Relaxed structures: Sr2Ca2SbBiO

A uniaxial stress strained Sr2Ca2SbBiO along [001]. Positive strain is tensile. The atoms and the rest of the lattice relaxed, so that the only stress is the imposed one.

Sr2Ca2SbBiO (I4mm), relaxed in BLYP (VASP):
{"group": "I4mm", "cell": {"a": 4.892, "c": 17.452}, "sites": [["Bi", "2a", 0, 0, 0.2019], ["Ca", "4b", 0, 0.5, 0.3383], ["O", "2a", 0, 0, 0.8418], ["Sb", "2a", 0, 0, 0.4697], ["Sr", "2a", 0, 0, 0.6684], ["Sr", "2a", 0, 0, 0.9985]]}

Sr2Ca2SbBiO (I4mm), relaxed in r2SCAN+D4+SOC (our DFT code):
{"group": "I4mm", "cell": {"a": 4.795, "c": 17.022}, "sites": [["Bi", "2a", 0, 0, 0.202], ["Ca", "4b", 0, 0.5, 0.3378], ["O", "2a", 0, 0, 0.8394], ["Sb", "2a", 0, 0, 0.4699], ["Sr", "2a", 0, 0, 0], ["Sr", "2a", 0, 0, 0.6698]]}

Sr2Ca2SbBiO (I4mm), relaxed in MS-PBEl (VASP):
{"group": "I4mm", "cell": {"a": 4.864, "c": 17.306}, "sites": [["Bi", "2a", 0, 0, 0.2019], ["Ca", "4b", 0, 0.5, 0.338], ["O", "2a", 0, 0, 0.8404], ["Sb", "2a", 0, 0, 0.4697], ["Sr", "2a", 0, 0, 0.6689], ["Sr", "2a", 0, 0, 0.9998]]}

Sr2Ca2SbBiO (I4mm), -2% uniaxial strain along [001], relaxed in r2SCAN (our DFT code):
{"group": "I4mm", "cell": {"a": 4.83, "c": 16.744}, "sites": [["Bi", "2a", 0, 0, 0.2017], ["Ca", "4b", 0, 0.5, 0.3378], ["O", "2a", 0, 0, 0.8386], ["Sb", "2a", 0, 0, 0.4701], ["Sr", "2a", 0, 0, 0.671], ["Sr", "2a", 0, 0, 0.9998]]}

Sr2Ca2SbBiO (I4mm), -2% uniaxial strain along [001], relaxed in PBEsol (our DFT code):
{"group": "I4mm", "cell": {"a": 4.781, "c": 16.569}, "sites": [["Bi", "2a", 0, 0, 0.2014], ["Ca", "4b", 0, 0.5, 0.3378], ["O", "2a", 0, 0, 0.8387], ["Sb", "2a", 0, 0, 0.4704], ["Sr", "2a", 0, 0, 0.671], ["Sr", "2a", 0, 0, 0.9996]]}

Sr2Ca2SbBiO (I4mm), -2% uniaxial strain along [001], relaxed in BLYP (VASP):
{"group": "I4mm", "cell": {"a": 4.912, "c": 17.102}, "sites": [["Bi", "2a", 0, 0, 0.2015], ["Ca", "4b", 0, 0.5, 0.3381], ["O", "2a", 0, 0, 0.8397], ["Sb", "2a", 0, 0, 0.47], ["Sr", "2a", 0, 0, 0.6702], ["Sr", "2a", 0, 0, 0.9992]]}

Sr2Ca2SbBiO (I4mm), -2% uniaxial strain along [001], relaxed in r2SCAN+D4+SOC (our DFT code):
{"group": "I4mm", "cell": {"a": 4.814, "c": 16.682}, "sites": [["Bi", "2a", 0, 0, 0.2017], ["Ca", "4b", 0, 0.5, 0.3377], ["O", "2a", 0, 0, 0.8384], ["Sb", "2a", 0, 0, 0.4702], ["Sr", "2a", 0, 0, 0.0001], ["Sr", "2a", 0, 0, 0.6709]]}

Sr2Ca2SbBiO (I4mm), -2% uniaxial strain along [001], relaxed in MS-PBEl (VASP):
{"group": "I4mm", "cell": {"a": 4.883, "c": 16.96}, "sites": [["Bi", "2a", 0, 0, 0.2016], ["Ca", "4b", 0, 0.5, 0.3378], ["O", "2a", 0, 0, 0.839], ["Sb", "2a", 0, 0, 0.4701], ["Sr", "2a", 0, 0, 0.0002], ["Sr", "2a", 0, 0, 0.6702]]}

Sr2Ca2SbBiO (I4mm), -1% uniaxial strain along [001], relaxed in r2SCAN (our DFT code):
{"group": "I4mm", "cell": {"a": 4.82, "c": 16.915}, "sites": [["Bi", "2a", 0, 0, 0.2018], ["Ca", "4b", 0, 0.5, 0.3378], ["O", "2a", 0, 0, 0.8391], ["Sb", "2a", 0, 0, 0.47], ["Sr", "2a", 0, 0, 0.6705], ["Sr", "2a", 0, 0, 0.9997]]}

Sr2Ca2SbBiO (I4mm), -1% uniaxial strain along [001], relaxed in PBEsol (our DFT code):
{"group": "I4mm", "cell": {"a": 4.772, "c": 16.738}, "sites": [["Bi", "2a", 0, 0, 0.2015], ["Ca", "4b", 0, 0.5, 0.3379], ["O", "2a", 0, 0, 0.8393], ["Sb", "2a", 0, 0, 0.4702], ["Sr", "2a", 0, 0, 0.6704], ["Sr", "2a", 0, 0, 0.9995]]}

Sr2Ca2SbBiO (I4mm), -1% uniaxial strain along [001], relaxed in BLYP (VASP):
{"group": "I4mm", "cell": {"a": 4.901, "c": 17.277}, "sites": [["Bi", "2a", 0, 0, 0.2017], ["Ca", "4b", 0, 0.5, 0.3381], ["O", "2a", 0, 0, 0.8406], ["Sb", "2a", 0, 0, 0.4699], ["Sr", "2a", 0, 0, 0.6694], ["Sr", "2a", 0, 0, 0.9989]]}

Sr2Ca2SbBiO (I4mm), -1% uniaxial strain along [001], relaxed in r2SCAN+D4+SOC (our DFT code):
{"group": "I4mm", "cell": {"a": 4.804, "c": 16.852}, "sites": [["Bi", "2a", 0, 0, 0.2018], ["Ca", "4b", 0, 0.5, 0.3378], ["O", "2a", 0, 0, 0.8388], ["Sb", "2a", 0, 0, 0.4701], ["Sr", "2a", 0, 0, 0.0001], ["Sr", "2a", 0, 0, 0.6704]]}

Sr2Ca2SbBiO (I4mm), -1% uniaxial strain along [001], relaxed in MS-PBEl (VASP):
{"group": "I4mm", "cell": {"a": 4.873, "c": 17.133}, "sites": [["Bi", "2a", 0, 0, 0.2017], ["Ca", "4b", 0, 0.5, 0.3379], ["O", "2a", 0, 0, 0.8396], ["Sb", "2a", 0, 0, 0.4699], ["Sr", "2a", 0, 0, 0.0001], ["Sr", "2a", 0, 0, 0.6696]]}

Sr2Ca2SbBiO (I4mm), +1% uniaxial strain along [001], relaxed in r2SCAN (our DFT code):
{"group": "I4mm", "cell": {"a": 4.803, "c": 17.256}, "sites": [["Bi", "2a", 0, 0, 0.2023], ["Ca", "4b", 0, 0.5, 0.338], ["O", "2a", 0, 0, 0.8407], ["Sb", "2a", 0, 0, 0.4696], ["Sr", "2a", 0, 0, 0.669], ["Sr", "2a", 0, 0, 0.9992]]}

Sr2Ca2SbBiO (I4mm), +1% uniaxial strain along [001], relaxed in PBEsol (our DFT code):
{"group": "I4mm", "cell": {"a": 4.754, "c": 17.076}, "sites": [["Bi", "2a", 0, 0, 0.2019], ["Ca", "4b", 0, 0.5, 0.338], ["O", "2a", 0, 0, 0.841], ["Sb", "2a", 0, 0, 0.4698], ["Sr", "2a", 0, 0, 0.6689], ["Sr", "2a", 0, 0, 0.9991]]}

Sr2Ca2SbBiO (I4mm), +1% uniaxial strain along [001], relaxed in BLYP (VASP):
{"group": "I4mm", "cell": {"a": 4.882, "c": 17.626}, "sites": [["Bi", "2a", 0, 0, 0.2023], ["Ca", "4b", 0, 0.5, 0.3384], ["O", "2a", 0, 0, 0.8433], ["Sb", "2a", 0, 0, 0.4695], ["Sr", "2a", 0, 0, 0.667], ["Sr", "2a", 0, 0, 0.9978]]}

Sr2Ca2SbBiO (I4mm), +1% uniaxial strain along [001], relaxed in r2SCAN+D4+SOC (our DFT code):
{"group": "I4mm", "cell": {"a": 4.787, "c": 17.193}, "sites": [["Bi", "2a", 0, 0, 0.2022], ["Ca", "4b", 0, 0.5, 0.3379], ["O", "2a", 0, 0, 0.8402], ["Sb", "2a", 0, 0, 0.4697], ["Sr", "2a", 0, 0, 0.6691], ["Sr", "2a", 0, 0, 0.9998]]}

Sr2Ca2SbBiO (I4mm), +1% uniaxial strain along [001], relaxed in MS-PBEl (VASP):
{"group": "I4mm", "cell": {"a": 4.855, "c": 17.479}, "sites": [["Bi", "2a", 0, 0, 0.2022], ["Ca", "4b", 0, 0.5, 0.3381], ["O", "2a", 0, 0, 0.8415], ["Sb", "2a", 0, 0, 0.4695], ["Sr", "2a", 0, 0, 0.6679], ["Sr", "2a", 0, 0, 0.9994]]}

Sr2Ca2SbBiO (I4mm), +2% uniaxial strain along [001], relaxed in r2SCAN (our DFT code):
{"group": "I4mm", "cell": {"a": 4.795, "c": 17.427}, "sites": [["Bi", "2a", 0, 0, 0.2026], ["Ca", "4b", 0, 0.5, 0.3381], ["O", "2a", 0, 0, 0.8419], ["Sb", "2a", 0, 0, 0.4693], ["Sr", "2a", 0, 0, 0.668], ["Sr", "2a", 0, 0, 0.9987]]}

Sr2Ca2SbBiO (I4mm), +2% uniaxial strain along [001], relaxed in PBEsol (our DFT code):
{"group": "I4mm", "cell": {"a": 4.746, "c": 17.245}, "sites": [["Bi", "2a", 0, 0, 0.2022], ["Ca", "4b", 0, 0.5, 0.3382], ["O", "2a", 0, 0, 0.8424], ["Sb", "2a", 0, 0, 0.4695], ["Sr", "2a", 0, 0, 0.6676], ["Sr", "2a", 0, 0, 0.9985]]}

Sr2Ca2SbBiO (I4mm), +2% uniaxial strain along [001], relaxed in BLYP (VASP):
{"group": "I4mm", "cell": {"a": 4.874, "c": 17.8}, "sites": [["Bi", "2a", 0, 0, 0.2028], ["Ca", "4b", 0, 0.5, 0.3386], ["O", "2a", 0, 0, 0.845], ["Sb", "2a", 0, 0, 0.4693], ["Sr", "2a", 0, 0, 0.6654], ["Sr", "2a", 0, 0, 0.997]]}

Sr2Ca2SbBiO (I4mm), +2% uniaxial strain along [001], relaxed in r2SCAN+D4+SOC (our DFT code):
{"group": "I4mm", "cell": {"a": 4.779, "c": 17.363}, "sites": [["Bi", "2a", 0, 0, 0.2025], ["Ca", "4b", 0, 0.5, 0.338], ["O", "2a", 0, 0, 0.8413], ["Sb", "2a", 0, 0, 0.4694], ["Sr", "2a", 0, 0, 0.6681], ["Sr", "2a", 0, 0, 0.9993]]}

Sr2Ca2SbBiO (I4mm), +2% uniaxial strain along [001], relaxed in MS-PBEl (VASP):
{"group": "I4mm", "cell": {"a": 4.847, "c": 17.652}, "sites": [["Bi", "2a", 0, 0, 0.2026], ["Ca", "4b", 0, 0.5, 0.3382], ["O", "2a", 0, 0, 0.8431], ["Sb", "2a", 0, 0, 0.4693], ["Sr", "2a", 0, 0, 0.6666], ["Sr", "2a", 0, 0, 0.9986]]}

Sr2Ca2SbBiO (I4mm), +2% uniaxial strain along [001], other dimensions held, relaxed in r2SCAN (our DFT code):
{"group": "I4mm", "cell": {"a": 4.811, "c": 17.427}, "sites": [["Bi", "2a", 0, 0, 0.2027], ["Ca", "4b", 0, 0.5, 0.3381], ["O", "2a", 0, 0, 0.8419], ["Sb", "2a", 0, 0, 0.4692], ["Sr", "2a", 0, 0, 0.6682], ["Sr", "2a", 0, 0, 0.9985]]}

Sr2Ca2SbBiO (I4mm), +2% uniaxial strain along [001], other dimensions held, relaxed in PBEsol (our DFT code):
{"group": "I4mm", "cell": {"a": 4.763, "c": 17.245}, "sites": [["Bi", "2a", 0, 0, 0.2023], ["Ca", "4b", 0, 0.5, 0.3382], ["O", "2a", 0, 0, 0.8424], ["Sb", "2a", 0, 0, 0.4694], ["Sr", "2a", 0, 0, 0.6679], ["Sr", "2a", 0, 0, 0.9983]]}

Sr2Ca2SbBiO (I4mm), +2% uniaxial strain along [001], other dimensions held, relaxed in BLYP (VASP):
{"group": "I4mm", "cell": {"a": 4.892, "c": 17.8}, "sites": [["Bi", "2a", 0, 0, 0.2028], ["Ca", "4b", 0, 0.5, 0.3386], ["O", "2a", 0, 0, 0.845], ["Sb", "2a", 0, 0, 0.4693], ["Sr", "2a", 0, 0, 0.6657], ["Sr", "2a", 0, 0, 0.9967]]}

Sr2Ca2SbBiO (I4mm), +2% uniaxial strain along [001], other dimensions held, relaxed in r2SCAN+D4+SOC (our DFT code):
{"group": "I4mm", "cell": {"a": 4.795, "c": 17.363}, "sites": [["Bi", "2a", 0, 0, 0.2026], ["Ca", "4b", 0, 0.5, 0.338], ["O", "2a", 0, 0, 0.8413], ["Sb", "2a", 0, 0, 0.4694], ["Sr", "2a", 0, 0, 0.6684], ["Sr", "2a", 0, 0, 0.9991]]}

Sr2Ca2SbBiO (I4mm), +2% uniaxial strain along [001], other dimensions held, relaxed in MS-PBEl (VASP):
{"group": "I4mm", "cell": {"a": 4.864, "c": 17.652}, "sites": [["Bi", "2a", 0, 0, 0.2027], ["Ca", "4b", 0, 0.5, 0.3382], ["O", "2a", 0, 0, 0.8431], ["Sb", "2a", 0, 0, 0.4692], ["Sr", "2a", 0, 0, 0.6669], ["Sr", "2a", 0, 0, 0.9984]]}
